Trigonal Cd4ZnSe2Te3 from first principles

The starting structure is that of CdTe (F-43m), with 2/5 of the Te replaced by Se and 1/5 of the Cd replaced by Zn in one ordered arrangement.

Method
Our DFT code relaxed the cell in r2SCAN, with our DFT code's soft PAW datasets, plane waves to 500 eV, Gaussian smearing of 0.02 eV. That geometry also served for the hybrid HSE06 (our DFT code).

Computing times, on virtual CPUs of a shared AMD EPYC server
Method | k-points | One run
r2SCAN (our DFT code) | 7×7×7 | 2.6 min on 2 CPUs
HSE06 (our DFT code) | 4×4×4 | 88 s on 4 CPUs
PBE0+SOC (our DFT code) | 4×4×4 | 4.9 min on 16 CPUs
One run is the wall time to compute the 10-atom cell from scratch, at fixed geometry with those k-points, plus any analysis of its bands, orbitals and charges, which differs between methods.

Spin-orbit coupling is left out of the properties listed below, though the crystal holds Te. For the thermal conductivity, force constants were fitted to randomly displaced supercells, with k-meshes of their own, for the phonons' Boltzmann equation with three-phonon, four-phonon and isotope scattering. The crystal is perfect, ordered and at its 0 K volume, and conduction and scattering by electrons are left out. With r2SCAN or PBEsol, half of about 90 measured crystals came within a fifth and nine in ten within a factor of 2, not counting the softest and most anharmonic, for which no value is given. Heat that tunnels between modes is added, by Wigner's formula. A random alloy can conduct several times less than an ordered one, and tens of times less if its masses differ widely. A learned potential lacks long-range dipole forces, and is typically 10 to 25% from DFT.

Properties
Method | Band gap (eV) | Formation energy (eV/atom) | Volume per atom (Å³) | Mean lattice thermal conductivity at 300 K (W/(m K))
r2SCAN | 0.72 | −0.631 | 31.26 | 3.81
HSE06 | 1.11 | n/a | n/a | n/a

In r2SCAN the gap is direct; the valence edge is mainly Te p; the conduction edge is mainly Cd s. OptB88-vdW in the program VASP disagrees on the band gap, giving 0.13 eV. Local-orbital vdW-DF in the program SIESTA disagrees on the band gap, giving 0.17 eV.

Stability
At 0 K, r2SCAN finds no imaginary vibration at the zone centre.

Structure
The crystal is trigonal (R3m). Its primitive cell in extended XYZ format, in Å:
10
Lattice="2.2256 3.8549 0 -2.2256 3.8549 0 0 -2.5699 18.2192" pbc="T T T"
Zn 0 5.14 7.217
Se 0 2.57 11.691
Se 0 5.14 4.761
Cd 0 0 0.024
Cd 0 2.57 14.338
Cd 0 0 10.872
Cd 0 2.57 3.95
Te 0 5.14 15.428
Te 0 0 8.033
Te 0 2.57 1.118